Magnetic moments of TiMnMoO7 (P-1)

The starting structure is that of CrVMoO7 (P-1), with Cr replaced by Mn, and V replaced by Ti.

Method
VASP relaxed the atoms and the lattice in PBE+U, with PBE PAW potentials (O, Ti_pv, Mn_pv, Mo_pv), a 520 eV cutoff, Gaussian smearing of 0.05 eV, U = 3.9 eV on Mn d, U = 4.38 eV on Mo d and 4×4×3 k-points along the computed cell's own vectors. r2SCAN was run once at that geometry, with no U, from the same starting spins. The spins are collinear and spin–orbit coupling is left out, so no moment has an orbital part. An atom's moment is the part within a sphere round it, so the atoms' moments needn't add up to the cell's. In a test, such moments on V to Ni lay typically 0.2 to 0.4 μB from measured ordered moments. In a test, a search of spin orders like the one below ended with antiparallel spins for three in four known antiferromagnets, and with parallel ones for seven in eight ferromagnets.

Computing times, on virtual CPUs of a shared server
Method | k-points | Work | Runs | Total CPU time
PBE+U (VASP) | 4×4×3 | 1 cell of 20 atoms, relaxed | 6 | 2.6 h
r2SCAN (VASP) | 4×4×3 | 1 cell of 20 atoms, fixed geometry | 1 | 68 min
A total includes any relaxation, mostly from another method's geometry, and further runs for band edges, spin states, other properties or references, whose cells and meshes can differ.

The PBE+U formation energy is against the pure elements, each relaxed by the same method but with no U on Mn or Mo. It includes the fitted corrections of Wang et al. (2021) that the Materials Project uses: −0.687 eV for each O, −1.668 eV for each Mn and −3.202 eV for each Mo. In a test on known compounds, such values lay typically 0.05 eV per atom from measured enthalpies, and over 0.18 in one case of ten. It doesn't show whether the crystal is stable against other compounds.

Results
Property | Method and value
Net spin moment of the 20-atom cell | PBE+U gives 6.00 μB, r2SCAN gives 6.00 μB
Formation energy | PBE+U gives −2.338 eV/atom
Volume | PBE+U gives 14.48 Å³ per atom

In PBE+U the state given has parallel spins, and a gap at the computed k-points. Its spins started with sizes of 0.6 μB on Ti, 5 μB on Mn and 1 μB on Mo. The crystal was first relaxed from a start with parallel spins, and one other pattern of signs was then tried at that geometry. The first state is the one given. The other had antiparallel spins that cancel, and lay 4 meV per atom of Mn above it. So small a difference leaves the true order open. The relaxation kept the symmetry of the atoms and their starting spins. Any distortions of under 0.02 Å were then averaged out.

Structure
The crystal is triclinic (P-1). Its 20-atom cell in POSCAR format:
TiMnMoO7
1.0
5.5767 -0.0644 0.0541
-1.3966 6.5385 -0.0393
0.082 -0.8777 7.9655
O Ti Mn Mo
14 2 2 2
Direct
0.7681 0.0319 0.8812
0.2319 0.9681 0.1188
0.4067 0.6795 0.7607
0.5933 0.3205 0.2393
0.9234 0.6658 0.7777
0.0766 0.3342 0.2223
0.1935 0.9654 0.6199
0.8065 0.0346 0.3801
0.0959 0.3771 0.5684
0.9041 0.6229 0.4316
0.3471 0.2911 0.9031
0.6529 0.7089 0.0969
0.6 0.3044 0.572
0.4 0.6956 0.428
0.6913 0.7668 0.3346
0.3087 0.2332 0.6654
0.1652 0.6821 0.5937
0.8348 0.3179 0.4063
0.688 0.7727 0.8801
0.312 0.2273 0.1199

Spin moments in μB, in the same order of atoms:
PBE+U: −0.01 −0.01 −0.02 −0.02 −0.02 −0.02 −0.03 −0.03 −0.06 −0.06 0.00 0.00 −0.02 −0.02 0.04 0.04 3.00 3.00 0.02 0.02
r2SCAN: 0.00 0.00 0.00 0.00 0.00 0.00 0.02 0.02 −0.01 −0.01 0.01 0.01 0.02 0.02 0.05 0.05 2.79 2.79 0.02 0.02